Relaxed structures from a DFT study of interstitial F in ZrO2 (Pca21)

They can include metastable forms and reference structures, such as a clean host or a free molecule. Learned potentials proposed many of the starting structures, and made any amorphous part.

A periodic cell (FO64Zr32, charge +2, atomic moments summing to 0.9 μB), relaxed in r2SCAN:
97
Lattice="10.5722 0 0 5.2861 -10.1442 0 5.2861 0 -10.1948" pbc="T T T"
Zr 15.999 -8.938 -10.169
Zr 13.355 -6.234 -10.168
Zr 10.717 -3.881 -10.164
Zr 16.001 -3.857 -10.162
Zr 13.348 -1.165 -10.188
Zr 18.629 -6.265 -10.13
O 19.885 -9.863 -8.966
O 6.72 -0.126 -8.959
O 14.621 -9.945 -8.908
O 11.991 -5.242 -8.882
O 17.256 -5.22 -8.887
O 9.346 -4.872 -8.874
O 14.625 -4.853 -8.879
O 11.983 -0.17 -8.896
O 11.269 -7.942 -8.372
O 16.564 -7.931 -8.35
O 6.052 -2.8 -8.434
O 8.638 -2.188 -8.362
O 13.943 -2.159 -8.37
O 8.61 -7.226 -8.311
O 13.917 -7.243 -8.345
O 11.298 -2.863 -8.348
Zr 5.172 -1.044 -7.845
Zr 10.378 -1.176 -7.659
Zr 13.048 -8.93 -7.638
Zr 18.316 -8.932 -7.637
Zr 10.417 -6.243 -7.629
Zr 15.675 -6.233 -7.638
Zr 7.767 -3.884 -7.619
Zr 13.057 -3.868 -7.635
O 9.13 -10.093 -6.401
O 14.399 -9.95 -6.357
O 6.463 -0.22 -6.385
O 11.721 -0.152 -6.359
O 6.542 -5.335 -6.349
O 11.786 -5.231 -6.335
O 9.154 -4.888 -6.337
O 14.423 -4.902 -6.314
O 4.89 -2.546 -6.327
O 7.226 -8.018 -5.752
O 12.479 -7.973 -5.8
O 9.848 -7.31 -5.824
O 15.131 -7.237 -5.797
O 12.545 -2.834 -5.795
O 9.854 -2.191 -5.814
O 7.225 -2.937 -5.736
Zr 10.706 -9.003 -5.087
Zr 15.946 -8.919 -5.065
Zr 8.12 -6.293 -5.099
Zr 13.335 -6.27 -5.084
Zr 10.709 -3.889 -5.069
O 4.414 -2.248 -5.081
Zr 8.089 -1.185 -5.091
Zr 13.162 -1.034 -5.115
Zr 5.508 -4.106 -4.96
O 9.288 -10.017 -3.813
O 14.601 -9.971 -3.813
O 6.709 -5.32 -3.77
O 11.943 -5.307 -3.788
O 9.341 -4.897 -3.796
O 6.684 -0.218 -3.812
O 11.928 -0.168 -3.787
O 14.585 -4.894 -3.741
O 11.239 -8 -3.259
O 8.63 -7.279 -3.262
O 13.9 -7.271 -3.26
O 11.306 -2.875 -3.273
O 8.626 -2.207 -3.256
O 5.95 -7.967 -3.218
O 5.95 -2.93 -3.165
F 3.231 -2.137 -3.069
Zr 13.035 -8.954 -2.544
Zr 7.751 -8.95 -2.523
Zr 5.092 -6.281 -2.472
Zr 10.373 -6.291 -2.531
Zr 12.96 -4.019 -2.472
Zr 7.766 -3.889 -2.502
Zr 10.373 -1.19 -2.526
Zr 5.179 -1.146 -2.496
O 9.146 -9.96 -1.267
O 14.414 -9.955 -1.28
O 1.213 -0.187 -1.272
O 6.49 -0.176 -1.255
O 11.761 -5.263 -1.244
O 6.477 -5.249 -1.229
O 3.819 -4.894 -1.208
O 9.128 -4.882 -1.239
O 7.207 -7.926 -0.73
O 12.488 -7.947 -0.71
O 9.838 -7.253 -0.694
O 4.541 -7.245 -0.685
O 1.909 -2.883 -0.743
O 7.213 -2.874 -0.693
O 4.572 -2.18 -0.711
O 9.848 -2.162 -0.697
Zr 5.452 -8.926 -0.042
Zr 2.802 -1.198 -0.009

A periodic cell (FO128Zr64, charge -1), relaxed in r2SCAN:
193
Lattice="0 10.1442 10.1948 0 10.1442 -10.1948 -10.5722 10.1442 0" pbc="T T T"
O -1.233 10.343 -8.929
O -3.883 15.034 -8.909
O -6.512 15.403 -8.922
O -9.223 19.946 -8.856
O -7.223 18.073 -8.369
O -1.981 13.053 -8.314
Zr -5.456 14.034 -7.663
Zr -0.177 8.936 -7.634
Zr -2.815 11.327 -7.642
Zr -8.104 16.4 -7.643
O -1.432 10.322 -6.371
O -4.075 15.027 -6.363
O -6.719 15.399 -6.364
O -9.358 20.108 -6.353
O -5.991 13.019 -5.871
O -0.711 7.941 -5.793
O -3.352 12.329 -5.805
O -0.714 13.041 -5.785
O -8.637 17.406 -5.82
O -3.361 17.409 -5.826
O -6 18.096 -5.802
O -8.632 22.471 -5.79
Zr -2.483 8.958 -5.093
Zr -5.141 11.337 -5.102
Zr -7.777 14.019 -5.117
Zr -2.49 14.032 -5.091
Zr -10.415 16.378 -5.066
Zr -5.132 16.389 -5.093
Zr -7.778 19.106 -5.097
Zr -10.408 21.479 -5.102
O -6.502 10.306 -3.85
O -1.171 5.226 -3.789
O -3.862 9.958 -3.815
O -1.221 10.337 -3.821
O -9.097 15.022 -3.785
O -3.865 15.028 -3.809
O -6.49 15.403 -3.805
O -1.22 15.41 -3.812
O -9.148 20.113 -3.817
O -3.863 20.099 -3.817
O -6.504 20.486 -3.818
O -9.142 25.177 -3.816
O -7.145 12.966 -3.403
O -1.935 7.947 -3.269
O -4.574 12.336 -3.27
O -1.944 13.035 -3.258
O -9.851 17.432 -3.287
O -4.574 17.412 -3.276
O -7.223 18.114 -3.267
O -1.933 18.102 -3.263
O -9.874 22.483 -3.263
O -7.23 23.181 -3.26
Zr -5.458 8.958 -2.563
Zr -0.162 8.97 -2.563
Zr -2.814 11.332 -2.556
Zr -8.129 11.351 -2.636
Zr -0.166 14.041 -2.55
Zr -5.455 19.108 -2.558
Zr -8.095 21.481 -2.554
Zr -2.775 6.231 -2.539
Zr -5.471 14.024 -2.549
Zr -8.099 16.414 -2.521
Zr -2.814 16.406 -2.545
Zr -0.031 3.767 -2.431
O -4.076 9.948 -1.268
O -6.721 10.343 -1.309
O -1.439 10.343 -1.275
O -8.942 12.816 -1.346
O -4.101 15.027 -1.265
O -9.428 15.21 -1.258
O -6.768 15.339 -1.255
O -1.441 15.41 -1.265
O -9.365 20.119 -1.281
O -4.072 20.09 -1.266
O -6.711 20.479 -1.274
O -9.369 25.194 -1.265
O -1.458 5.223 -1.24
O -3.353 7.256 -0.717
O -6.009 7.961 -0.732
O -0.723 7.972 -0.741
O -3.384 12.338 -0.725
O -6.062 12.985 -0.718
O -0.722 13.033 -0.729
O -3.354 17.401 -0.718
O -8.649 17.46 -0.704
O -6.003 18.078 -0.741
O -0.706 18.111 -0.721
O -8.647 22.486 -0.729
O -3.366 22.473 -0.727
O -6 23.171 -0.732
O -8.654 27.593 -0.723
O -0.76 2.853 -0.615
Zr -2.516 3.885 0.015
Zr -5.139 6.266 -0.009
Zr -7.767 8.999 0.007
Zr -2.492 8.966 -0.012
Zr -5.133 11.3 -0.002
Zr -7.817 13.944 0.018
Zr -2.496 14.034 -0.009
Zr -10.456 16.434 0.02
Zr -5.146 16.391 0.005
Zr -7.767 19.116 -0.002
Zr -2.487 19.108 -0.008
Zr -10.423 21.475 -0.013
Zr -5.125 21.472 -0.01
Zr -7.772 24.181 -0.01
Zr -10.419 26.554 0.009
Zr -10.387 11.325 0.063
F -8.149 11.695 0.408
O -1.245 5.264 1.299
O -3.84 9.961 1.284
O -6.443 10.256 1.304
O -1.217 10.326 1.269
O -9.18 14.99 1.272
O -3.869 15.026 1.283
O -6.519 15.409 1.273
O -1.234 15.399 1.278
O -9.156 20.096 1.26
O -3.864 20.096 1.28
O -6.495 20.469 1.273
O -9.15 25.16 1.278
O -4.574 7.259 1.819
O -1.929 7.936 1.804
O -4.606 12.33 1.831
O -1.948 13.021 1.794
O -9.861 17.389 1.85
O -4.584 17.397 1.824
O -7.225 18.096 1.837
O -1.946 18.096 1.821
O -9.874 22.474 1.805
O -4.583 22.477 1.813
O -7.218 23.164 1.794
O -9.95 12.291 1.924
O -9.903 27.488 1.864
O -7.25 13.144 2.033
Zr -2.813 6.249 2.546
Zr -0.171 8.949 2.53
Zr -8.103 11.32 2.547
Zr -2.814 11.34 2.546
Zr -0.169 14.031 2.536
Zr -8.088 16.374 2.532
Zr -5.446 19.101 2.547
Zr -8.087 21.468 2.517
Zr -0.189 3.897 2.566
Zr -5.434 8.935 2.573
Zr -5.446 14.047 2.571
Zr -2.809 16.391 2.553
O -1.432 5.263 3.841
O -4.073 9.961 3.835
O -6.717 10.339 3.83
O -1.446 10.301 3.8
O -9.355 15.026 3.828
O -4.056 15.037 3.847
O -6.698 15.433 3.841
O -1.428 15.397 3.84
O -9.345 20.071 3.795
O -4.081 20.11 3.831
O -6.717 20.471 3.81
O -9.372 25.159 3.844
O -0.745 12.99 4.298
O -8.637 22.476 4.293
O -0.712 7.949 4.372
O -3.343 12.333 4.386
O -5.962 13.058 4.44
O -8.631 17.388 4.379
O -3.354 17.418 4.365
O -5.982 18.102 4.379
Zr -10.424 21.446 5.009
Zr -2.488 8.956 5.097
Zr -5.122 11.335 5.101
Zr -7.759 14.035 5.086
Zr -2.443 14.025 5.133
Zr -10.406 16.402 5.098
Zr -5.112 16.402 5.109
Zr -7.761 19.09 5.071
O -1.214 10.32 6.354
O -3.839 15.024 6.39
O -6.497 15.407 6.384
O -9.154 20.078 6.355
O -9.87 22.48 6.676
O -4.569 12.335 6.932
O -9.872 17.411 6.929
O -4.569 17.402 6.93
O -7.22 18.088 6.909
O -1.894 13.006 6.962
Zr -0.161 8.975 7.643
Zr -2.799 11.326 7.643
Zr -5.451 14.032 7.64
Zr -8.098 16.409 7.647
O -1.42 10.334 8.919
O -4.091 15.031 8.931
O -6.725 15.411 8.926
O -9.348 20.199 8.924

A periodic cell (FO128Zr64, charge +1), relaxed in r2SCAN:
193
Lattice="0 10.1442 10.1948 0 10.1442 -10.1948 -10.5722 10.1442 0" pbc="T T T"
O -1.208 10.331 -8.915
O -3.846 15.028 -8.907
O -6.49 15.397 -8.899
O -9.142 20.097 -8.916
O -1.923 13.034 -8.358
O -7.221 18.089 -8.373
Zr -0.16 8.959 -7.649
Zr -2.789 11.347 -7.649
Zr -5.435 14.025 -7.643
Zr -8.082 16.393 -7.64
O -1.434 10.324 -6.369
O -4.063 15.014 -6.364
O -6.708 15.381 -6.356
O -9.358 20.096 -6.372
O -0.716 7.95 -5.814
O -3.36 12.305 -5.813
O -6.004 12.975 -5.833
O -0.709 13.02 -5.822
O -8.641 17.394 -5.825
O -3.339 17.393 -5.821
O -5.995 18.084 -5.832
O -8.648 22.471 -5.833
Zr -2.479 8.944 -5.107
Zr -5.136 11.29 -5.104
Zr -7.767 14.02 -5.096
Zr -2.484 14.024 -5.116
Zr -10.41 16.39 -5.102
Zr -5.123 16.393 -5.101
Zr -7.767 19.096 -5.11
Zr -10.419 21.456 -5.107
O -1.225 5.257 -3.814
O -3.866 9.934 -3.818
O -6.549 10.303 -3.805
O -1.225 10.323 -3.822
O -9.147 15.02 -3.815
O -3.861 15.005 -3.821
O -6.496 15.388 -3.817
O -1.22 15.398 -3.826
O -9.151 20.089 -3.829
O -3.849 20.093 -3.829
O -6.508 20.469 -3.84
O -9.183 25.134 -3.803
O -1.954 7.957 -3.252
O -4.593 12.3 -3.274
O -7.218 13.025 -3.266
O -1.945 13.019 -3.28
O -9.871 17.398 -3.281
O -4.566 17.398 -3.293
O -7.217 18.089 -3.29
O -1.906 18.08 -3.286
O -9.873 22.465 -3.279
O -7.225 23.176 -3.252
Zr -0.163 8.949 -2.555
Zr -2.798 11.326 -2.555
Zr -0.193 14.005 -2.559
Zr -8.088 16.396 -2.558
Zr -2.804 16.386 -2.568
Zr -5.441 19.101 -2.575
Zr -8.098 21.464 -2.567
Zr -0.161 3.896 -2.541
Zr -2.793 6.254 -2.513
Zr -5.376 8.997 -2.508
Zr -8.087 11.351 -2.52
Zr -5.44 14.022 -2.549
O -1.415 5.258 -1.254
O -4.055 9.956 -1.268
O -6.692 10.327 -1.266
O -1.426 10.328 -1.27
O -9.35 15.027 -1.253
O -4.067 15.027 -1.272
O -6.711 15.405 -1.263
O -1.426 15.397 -1.27
O -9.362 20.114 -1.288
O -4.058 20.099 -1.291
O -6.699 20.489 -1.311
O -9.362 25.16 -1.267
O -8.646 17.42 -0.766
O -3.339 17.41 -0.773
O -5.985 18.113 -0.763
O -0.705 2.875 -0.724
O -3.325 7.249 -0.676
O -5.978 7.966 -0.705
O -0.692 7.956 -0.71
O -8.626 12.338 -0.711
O -3.351 12.334 -0.73
O -5.99 13.028 -0.719
O -0.714 13.026 -0.724
O -0.704 18.096 -0.72
O -8.633 22.476 -0.723
O -3.337 22.491 -0.742
O -5.992 23.187 -0.71
O -8.645 27.529 -0.708
Zr -7.776 19.118 -0.06
Zr -5.098 21.497 -0.058
Zr -2.467 3.892 0.008
Zr -5.118 6.255 0.008
Zr -7.761 8.951 0.001
Zr -2.462 8.956 0.01
Zr -10.407 11.326 0.002
Zr -5.125 11.342 0.013
Zr -7.76 14.047 0.017
Zr -2.491 14.036 0.003
Zr -10.379 16.406 0.021
Zr -5.116 16.413 -0.022
Zr -2.478 19.088 -0.013
Zr -10.411 21.472 -0.009
Zr -7.769 24.157 0.033
Zr -10.424 26.549 0.02
O -3.837 20.149 1.233
O -6.519 20.549 1.214
O -1.189 5.256 1.289
O -3.853 9.954 1.274
O -6.502 10.325 1.277
O -1.213 10.334 1.279
O -3.858 15.046 1.284
O -9.096 15.06 1.308
O -6.469 15.422 1.305
O -1.229 15.411 1.284
O -9.144 20.106 1.269
O -9.151 25.177 1.279
O -4.509 17.481 1.707
O -7.203 18.118 1.684
O -4.57 7.253 1.836
O -1.917 7.952 1.834
O -9.854 12.345 1.818
O -4.571 12.33 1.83
O -7.205 13.015 1.821
O -1.931 13.026 1.826
O -9.823 17.416 1.847
O -1.928 18.099 1.83
O -9.855 22.487 1.82
O -4.572 22.481 1.811
O -7.227 23.184 1.846
O -9.866 27.543 1.835
Zr -5.408 19.2 2.358
Zr -2.797 6.251 2.547
Zr -5.444 8.954 2.541
Zr -0.164 8.955 2.531
Zr -8.087 11.32 2.537
Zr -2.802 11.324 2.547
Zr -0.163 14.045 2.534
Zr -8.1 21.483 2.528
Zr -0.129 3.904 2.559
Zr -5.451 14.025 2.561
Zr -2.819 16.409 2.555
Zr -8.006 16.458 2.582
O -1.422 5.257 3.83
O -4.065 9.945 3.821
O -6.712 10.319 3.816
O -1.428 10.332 3.831
O -4.049 15.002 3.826
O -9.355 15.064 3.848
O -1.418 15.41 3.823
O -5.961 17.708 3.772
O -9.383 20.127 3.822
O -4.1 20.059 3.799
O -6.721 20.366 3.783
O -9.35 25.154 3.83
O -6.732 15.304 3.861
O -0.684 7.956 4.372
O -3.34 12.321 4.385
O -5.992 12.997 4.396
O -0.705 13.038 4.362
O -8.588 17.442 4.411
O -3.366 17.376 4.436
O -8.626 22.444 4.392
Zr -2.475 8.951 5.088
Zr -5.119 11.311 5.092
Zr -7.783 13.998 5.103
Zr -2.469 14.026 5.085
Zr -10.412 16.401 5.101
Zr -7.91 19.224 5.082
Zr -10.445 21.505 5.107
Zr -5.08 16.303 5.19
O -6.054 18.161 5.151
O -1.216 10.324 6.381
O -3.871 15.003 6.388
O -6.552 15.434 6.43
O -9.176 20.115 6.395
O -4.586 12.319 6.946
O -1.922 13.017 6.903
O -9.811 17.414 6.919
O -9.864 22.484 6.931
O -4.613 17.345 7.081
F -7.341 18.183 7.182
Zr -2.796 11.323 7.632
Zr -0.173 8.953 7.656
Zr -5.453 14.017 7.672
Zr -8.167 16.272 7.71
O -1.424 10.319 8.924
O -4.066 15.021 8.94
O -9.348 20.097 8.929
O -6.726 15.392 8.96

A periodic cell (FO128Zr64, atomic moments summing to 0.9 μB), relaxed in r2SCAN:
193
Lattice="0 10.1442 10.1948 0 10.1442 -10.1948 -10.5722 10.1442 0" pbc="T T T"
O -1.187 10.383 -8.961
O -3.852 15.015 -8.922
O -6.501 15.419 -8.919
O -7.234 18.129 -8.356
O -1.875 13.009 -8.322
Zr -0.143 9.006 -7.662
Zr -2.81 11.321 -7.659
Zr -5.446 14.039 -7.657
Zr -8.085 16.407 -7.646
O -9.884 22.247 -7.158
O -1.408 10.342 -6.385
O -4.062 15.029 -6.368
O -6.704 15.397 -6.375
O -9.258 19.943 -6.349
O -0.704 7.962 -5.84
O -3.334 12.325 -5.809
O -5.986 13.028 -5.838
O -8.606 17.34 -5.784
O -3.348 17.402 -5.837
O -5.988 18.078 -5.83
O -8.491 22.37 -5.603
O -0.717 13.162 -5.541
Zr -2.472 8.971 -5.107
Zr -5.122 11.334 -5.108
Zr -7.771 14.036 -5.115
Zr -2.517 14.041 -5.054
Zr -10.411 16.408 -5.111
Zr -5.125 16.39 -5.097
Zr -7.758 19.062 -5.077
Zr -10.395 21.472 -5.131
O -1.228 5.268 -3.835
O -3.867 9.953 -3.827
O -6.497 10.314 -3.84
O -1.232 10.349 -3.839
O -9.152 15.022 -3.821
O -3.893 15.04 -3.796
O -6.515 15.406 -3.811
O -1.244 15.441 -3.808
O -9.162 20.103 -3.824
O -3.844 20.129 -3.816
O -6.501 20.468 -3.816
O -9.146 25.179 -3.804
O -1.938 7.962 -3.284
O -4.599 12.331 -3.268
O -7.211 13.011 -3.323
O -9.873 17.411 -3.282
O -4.578 17.426 -3.287
O -1.953 18.1 -3.28
O -7.214 23.188 -3.252
O -2.002 13.077 -3.171
O -7.227 18.09 -3.244
O -9.889 22.46 -3.225
Zr -0.184 3.879 -2.6
Zr -2.797 6.255 -2.559
Zr -5.45 8.957 -2.557
Zr -0.164 8.972 -2.565
Zr -8.083 11.315 -2.619
Zr -2.817 11.328 -2.553
Zr -0.18 14.03 -2.563
Zr -8.103 21.478 -2.566
Zr -5.485 14.027 -2.531
Zr -8.11 16.39 -2.542
Zr -2.821 16.401 -2.544
Zr -5.444 19.111 -2.545
O -1.434 5.24 -1.272
O -4.072 9.954 -1.279
O -6.722 10.32 -1.285
O -1.428 10.339 -1.284
O -4.101 15.033 -1.263
O -6.772 15.373 -1.251
O -1.438 15.412 -1.266
O -9.356 20.105 -1.28
O -4.073 20.108 -1.272
O -6.716 20.483 -1.274
O -9.365 25.178 -1.269
O -9.409 15.004 -1.25
O -0.867 2.751 -0.965
O -8.641 12.305 -0.886
O -3.356 7.264 -0.733
O -6.006 7.955 -0.719
O -0.715 7.958 -0.733
O -3.369 12.329 -0.709
O -6.038 13.018 -0.701
O -0.704 13.044 -0.704
O -8.653 17.415 -0.737
O -3.365 17.403 -0.718
O -5.999 18.093 -0.727
O -0.714 18.092 -0.741
O -8.628 22.48 -0.722
O -3.379 22.484 -0.714
O -5.994 23.183 -0.718
O -8.629 27.555 -0.719
Zr -10.449 11.276 -0.188
Zr -2.46 3.884 -0.004
Zr -5.12 6.253 -0.015
Zr -7.768 8.974 0.001
Zr -2.475 8.963 -0.015
Zr -5.134 11.327 -0.018
Zr -7.869 13.987 0.023
Zr -2.488 14.035 -0.016
Zr -10.412 16.41 0.021
Zr -5.156 16.384 0.006
Zr -7.773 19.111 -0.023
Zr -2.49 19.086 -0.013
Zr -10.407 21.482 -0.017
Zr -5.131 21.476 -0.012
Zr -7.772 24.182 -0.006
Zr -10.412 26.551 -0.011
F -9.941 13.002 0.959
O -9.153 10.148 1.246
O -1.208 5.239 1.278
O -3.853 9.953 1.275
O -6.478 10.308 1.277
O -1.219 10.341 1.262
O -3.853 15.034 1.274
O -9.087 15.177 1.302
O -6.49 15.367 1.288
O -1.215 15.424 1.273
O -9.142 20.115 1.261
O -3.856 20.1 1.271
O -6.5 20.483 1.272
O -9.143 25.199 1.277
O -4.576 7.246 1.812
O -1.937 7.951 1.815
O -4.614 12.327 1.819
O -1.95 13.039 1.816
O -4.578 17.41 1.82
O -9.864 17.452 1.841
O -7.207 18.11 1.801
O -1.926 18.13 1.821
O -9.86 22.489 1.81
O -4.561 22.481 1.829
O -7.215 23.18 1.815
O -9.839 27.613 1.8
O -7.323 13.006 1.861
Zr -2.799 6.251 2.533
Zr -5.415 8.94 2.542
Zr -0.167 8.981 2.538
Zr -2.81 11.335 2.529
Zr -5.45 14.029 2.545
Zr -0.162 14.04 2.526
Zr -2.799 16.416 2.528
Zr -5.44 19.117 2.532
Zr -8.088 21.478 2.53
Zr -7.992 11.254 2.629
Zr -8.062 16.441 2.556
Zr -0.176 3.892 2.674
O -1.409 5.266 3.819
O -4.057 9.952 3.829
O -6.651 10.303 3.849
O -1.437 10.338 3.811
O -4.071 15.039 3.806
O -6.685 15.427 3.835
O -1.423 15.42 3.808
O -9.35 20.106 3.802
O -4.058 20.104 3.819
O -6.704 20.481 3.813
O -9.362 25.169 3.813
O -9.312 14.998 3.861
O -3.372 12.346 4.34
O -0.716 13.031 4.33
O -0.704 7.965 4.389
O -5.999 13.028 4.372
O -8.642 17.4 4.392
O -3.348 17.412 4.368
O -5.996 18.1 4.353
O -8.633 22.481 4.352
Zr -2.488 14.046 5.049
Zr -2.489 8.965 5.085
Zr -5.106 11.329 5.105
Zr -7.721 14.106 5.132
Zr -10.415 16.402 5.105
Zr -5.106 16.415 5.084
Zr -7.763 19.107 5.076
Zr -10.419 21.478 5.063
O -9.158 20.081 6.337
O -1.217 10.334 6.354
O -3.859 15.034 6.363
O -6.499 15.409 6.375
O -1.952 13.021 6.81
O -4.578 12.34 6.929
O -9.87 17.387 6.925
O -4.58 17.4 6.925
O -7.224 18.096 6.912
O -9.867 22.472 6.859
Zr -0.182 8.934 7.591
Zr -2.789 11.367 7.643
Zr -5.437 14.035 7.653
Zr -8.091 16.411 7.659
O -1.439 10.281 8.881
O -4.055 15.024 8.924
O -6.707 15.407 8.921
O -9.36 20.051 8.875

A periodic cell (FO128Zr64, charge +2, atomic moments summing to 0.9 μB), relaxed in r2SCAN:
193
Lattice="0 10.1442 10.1948 0 10.1442 -10.1948 -10.5722 10.1442 0" pbc="T T T"
O -6.508 15.416 -8.955
O -1.246 10.313 -8.889
O -3.846 15.033 -8.927
O -9.163 20.108 -8.917
O -1.931 13.007 -8.381
O -7.215 18.125 -8.36
Zr -5.432 14.05 -7.695
Zr -8.111 16.434 -7.717
Zr -0.171 8.945 -7.623
Zr -2.835 11.335 -7.627
O -1.448 10.324 -6.358
O -4.071 15.027 -6.363
O -6.68 15.493 -6.438
O -9.36 20.099 -6.368
O -6.021 13.042 -5.905
O -0.714 7.954 -5.812
O -3.393 12.337 -5.808
O -0.73 13.014 -5.825
O -8.64 17.4 -5.836
O -3.355 17.403 -5.813
O -5.975 18.112 -5.807
O -8.649 22.476 -5.823
Zr -7.8 14.175 -5.317
Zr -2.505 8.968 -5.089
Zr -5.163 11.35 -5.104
Zr -2.48 14.028 -5.11
Zr -10.43 16.412 -5.1
Zr -5.114 16.411 -5.097
Zr -7.763 19.095 -5.107
Zr -10.421 21.461 -5.098
O -9.124 14.979 -3.863
O -6.502 15.245 -3.851
O -1.207 5.246 -3.822
O -3.878 9.98 -3.811
O -6.522 10.267 -3.797
O -1.224 10.322 -3.814
O -7.383 12.651 -3.838
O -3.834 15.037 -3.805
O -1.219 15.389 -3.821
O -9.15 20.075 -3.82
O -3.868 20.079 -3.818
O -6.506 20.454 -3.815
O -9.149 25.157 -3.829
O -1.932 7.943 -3.28
O -4.679 12.353 -3.257
O -1.965 13.019 -3.274
O -9.86 17.366 -3.262
O -7.199 18.04 -3.298
O -1.948 18.098 -3.288
O -9.875 22.46 -3.275
O -7.216 23.157 -3.283
O -4.59 17.366 -3.246
Zr -0.153 3.863 -2.566
Zr -2.788 6.238 -2.554
Zr -0.164 8.947 -2.556
Zr -0.163 14.014 -2.557
Zr -8.084 16.374 -2.575
Zr -2.771 16.403 -2.554
Zr -5.449 19.098 -2.551
Zr -8.092 21.461 -2.558
Zr -5.43 8.921 -2.537
Zr -8.154 11.066 -2.543
Zr -2.813 11.322 -2.544
O -7.307 13.075 -2.526
Zr -5.308 14.109 -2.479
O -1.387 5.232 -1.279
O -4.079 9.959 -1.261
O -1.437 10.321 -1.276
O -9.288 14.958 -1.273
O -1.412 15.4 -1.27
O -6.636 15.47 -1.269
O -9.36 20.081 -1.272
O -4.078 20.101 -1.27
O -6.723 20.468 -1.275
O -9.353 25.162 -1.288
O -6.733 10.332 -1.231
O -4.015 15.058 -1.244
O -0.648 2.862 -0.712
O -3.343 7.259 -0.74
O -0.705 7.939 -0.724
O -5.993 7.955 -0.712
O -3.372 12.355 -0.744
O -0.715 13.018 -0.727
O -8.622 17.37 -0.738
O -3.347 17.416 -0.733
O -5.983 18.131 -0.697
O -0.727 18.094 -0.728
O -8.64 22.468 -0.737
O -3.333 22.473 -0.727
O -5.991 23.17 -0.732
O -8.638 27.546 -0.718
O -5.953 13.09 -0.609
F -8.601 12.263 -0.549
Zr -2.469 3.88 -0.005
Zr -5.111 6.249 -0.018
Zr -7.766 8.928 0.04
Zr -2.477 8.951 0.001
Zr -5.114 11.317 0.026
Zr -2.464 14.03 0.009
Zr -7.689 14.157 0.05
Zr -10.399 16.391 -0.012
Zr -5.095 16.457 0.016
Zr -7.777 19.098 -0.007
Zr -2.51 19.096 0.015
Zr -10.41 21.459 -0.016
Zr -5.129 21.472 -0.012
Zr -7.771 24.173 -0.024
Zr -10.416 26.529 -0.027
Zr -10.52 11.282 0.072
O -9.156 25.178 1.248
O -1.206 5.252 1.276
O -3.855 9.964 1.279
O -6.5 10.337 1.297
O -1.214 10.329 1.279
O -9.135 15.038 1.284
O -3.862 15.035 1.287
O -6.512 15.424 1.275
O -1.214 15.402 1.277
O -9.147 20.102 1.274
O -3.872 20.107 1.29
O -6.512 20.49 1.278
O -4.576 7.265 1.817
O -1.936 7.961 1.834
O -9.878 12.325 1.828
O -4.567 12.328 1.841
O -7.228 13.043 1.825
O -1.933 13.028 1.827
O -9.866 17.411 1.809
O -4.575 17.42 1.83
O -7.229 18.109 1.836
O -1.938 18.09 1.832
O -9.865 22.482 1.796
O -4.576 22.489 1.805
O -7.232 23.201 1.817
O -9.865 27.57 1.796
Zr -2.803 6.262 2.545
Zr -0.155 8.964 2.546
Zr -0.168 14.019 2.524
Zr -5.455 19.119 2.542
Zr -8.095 21.484 2.522
Zr -0.164 3.883 2.552
Zr -5.428 8.963 2.559
Zr -8.093 11.333 2.558
Zr -2.795 11.326 2.554
Zr -5.438 14.022 2.558
Zr -8.104 16.417 2.567
Zr -2.802 16.396 2.559
O -1.428 5.256 3.825
O -4.056 9.96 3.828
O -6.714 10.33 3.833
O -1.412 10.341 3.834
O -9.365 15.027 3.826
O -4.069 15.023 3.832
O -6.712 15.399 3.818
O -1.426 15.395 3.828
O -9.35 20.129 3.827
O -4.101 20.113 3.841
O -6.728 20.492 3.84
O -9.364 25.22 3.766
O -8.689 22.552 4.306
O -0.709 7.954 4.375
O -3.344 12.326 4.382
O -5.991 13.018 4.368
O -0.698 13.027 4.381
O -8.656 17.398 4.375
O -3.357 17.408 4.376
O -6.006 18.088 4.362
Zr -2.481 8.971 5.079
Zr -5.129 11.322 5.1
Zr -7.767 14.026 5.088
Zr -2.482 14.028 5.097
Zr -10.424 16.387 5.097
Zr -5.122 16.387 5.089
Zr -7.755 19.071 5.068
Zr -10.424 21.471 5.098
O -9.196 20.003 6.349
O -1.229 10.331 6.384
O -3.854 15.024 6.376
O -6.502 15.394 6.364
O -4.569 12.326 6.92
O -1.907 13.011 6.925
O -9.893 17.369 6.947
O -4.571 17.397 6.918
O -7.233 18.088 6.931
O -9.832 22.405 7.013
Zr -0.21 8.914 7.639
Zr -2.814 11.318 7.639
Zr -5.445 14.028 7.636
Zr -8.095 16.381 7.633
O -1.449 10.314 8.945
O -4.051 15.02 8.919
O -6.705 15.4 8.903
O -9.385 20.115 8.937
